AgCuSn (R3m)

AgCuSn was built from AgInSn (R3m; itself made from In by substitution) by replacing In by Cu.

The geometry is from r2SCAN (our DFT code, 500 eV cutoff) under symmetry constraints. Values from PBEsol (our DFT code), the machine-learned potential PET-MAD-S 1.6 and PBE (VASP) follow a separate relaxation.

Computing times, on virtual CPUs of a shared Intel Xeon (Granite Rapids) server
Method | k-points | One run
r2SCAN (our DFT code) | 13×13×13 | 2.2 min on 1 CPU
r2SCAN (VASP) | 13×13×13 | not given
PBEsol (our DFT code) | 13×13×13 | 98 s on 1 CPU
PBE (VASP) | 13×13×13 | not given
r2SCAN+SOC (our DFT code) | 13×13×13 | 12 min on 1 CPU
PET-MAD-S 1.6 | n/a | under 1 s on 1 CPU
One run is the wall time to compute the 3-atom cell from scratch, at fixed geometry with those k-points, plus any analysis of its bands, orbitals and charges, which differs between methods.

A machine-learned potential finds that this structure, once disturbed, distorts and gains at least 68 meV per atom. The density of states is a broadened average over interpolated bands, and can be 20% or more from the value at the Fermi level itself. The Fermi velocity is from interpolated bands, which at times puts it 10 to 20% too low.

{"space_group": "R3m (No. 160, hexagonal axes)", "abc_angstrom": [3.161, 3.161, 19.083], "angles": [90, 90, 120], "sites": [["Ag", "3a", 0, 0, 0.7861], ["Cu", "3a", 0, 0, 0.2209], ["Sn", "3a", 0, 0, 0.993]]}

Property | r2SCAN | PBEsol | PET-MAD-S 1.6 | PBE
Formation energy (eV/atom) | 0.234 | 0.157 | 0.227 | 0.157
Volume per atom (Å³) | 18.35 | 17.80 | 18.13 | 18.96
Bulk modulus (GPa) | n/a | 90 | 83 | n/a
Density of states at E_F (states/eV per atom) | 0.32 | 0.33 | n/a | 0.33
Shear modulus (GPa) | n/a | 21 | 25 | n/a
Debye temperature from elasticity (K) | n/a | 199 | 214 | n/a
Highest phonon at Γ (cm⁻¹) | n/a | 191 | 187 | n/a
Mean Fermi velocity (10⁵ m/s) | 9.8 | 9.4 | n/a | 9.4

It has no band gap in r2SCAN.

At 0 K, PBEsol finds no imaginary vibration at the zone centre, though PET-MAD-S 1.6 finds it unstable, with imaginary vibration in a supercell of 12 atoms (down to 52i cm⁻¹). In r2SCAN it is unstable against its elements.